Trigonal Sc4Ni2ZnGa from first principles

The starting structure is a calculated one from the Alexandria database (agm004800324).

r2SCAN: meta-GGA DFT (our DFT code), gave the structure
HSE06: hybrid DFT (our DFT code), at the r2SCAN geometry
PBEsol: plane-wave DFT (our DFT code), relaxed for itself
PET-OMat-S: machine-learned potential, relaxed for itself

Computing times, on virtual CPUs of a shared AMD EPYC server
Method | k-points | One run
r2SCAN (our DFT code) | 10×10×10 | 72 s on 2 CPUs
r2SCAN (VASP) | 10×10×10 | not given
PBEsol (our DFT code) | 10×10×10 | 64 s on 1 CPU
r2SCAN (our DFT code, second run) | 10×10×10 | 73 s on 1 CPU
HSE06 (our DFT code) | 10×10×10 | 2.1 min on 16 CPUs
HSEsol (our DFT code) | 10×10×10 | 1.9 min on 16 CPUs
PET-OMat-S | n/a | under 1 s on 1 CPU
One run is the wall time to compute the 8-atom cell from scratch, at fixed geometry with those k-points, plus any analysis of its bands, orbitals and charges, which differs between methods.

The properties listed below are for a state with no moment on Ni. HSE06 tends to make a metal's bands too wide and its moments too large, so a GGA is often nearer to measurement. The density of states is a broadened average over interpolated bands, and can be 20% or more from the value at the Fermi level itself.

The crystal is trigonal (R-3m). Its primitive cell in extended XYZ format, in Å:
8
Lattice="4.587 0 0 -2.2935 -3.9725 0 0 2.6483 -7.4992" pbc="T T T"
Sc 2.293 -1.324 -4.704
Sc 0 0 -2.795
Sc 2.294 1.324 -6.576
Sc 0 -2.648 -0.923
Ni 2.293 -1.324 -1.888
Ni 0 0 -5.611
Zn 0 0 0
Ga 2.293 1.324 -3.75

At 0 K, PBEsol finds no imaginary vibration at the zone centre, though PET-OMat-S finds it unstable, with imaginary vibration in a supercell of 64 atoms (down to 38i cm⁻¹).

Formation energy (eV/atom): r2SCAN gives −0.497, PBEsol gives −0.485, PET-OMat-S gives −0.477
Volume per atom (Å³): r2SCAN gives 17.08, PBEsol gives 16.66, PET-OMat-S gives 17.35
Bulk modulus (GPa): PBEsol gives 102, PET-OMat-S gives 90
Density of states at E_F (states/eV per atom): r2SCAN gives 0.62, HSE06 gives 0.51, PBEsol gives 0.67
Shear modulus (GPa): PBEsol gives 44, PET-OMat-S gives 34
Debye temperature from elasticity (K): PBEsol gives 371, PET-OMat-S gives 331
Highest phonon at Γ (cm⁻¹): PBEsol gives 247, PET-OMat-S gives 233

It has no band gap in r2SCAN, and the states at the Fermi level are mainly Sc d and Ni d. It has none in HSE06 or HSEsol either.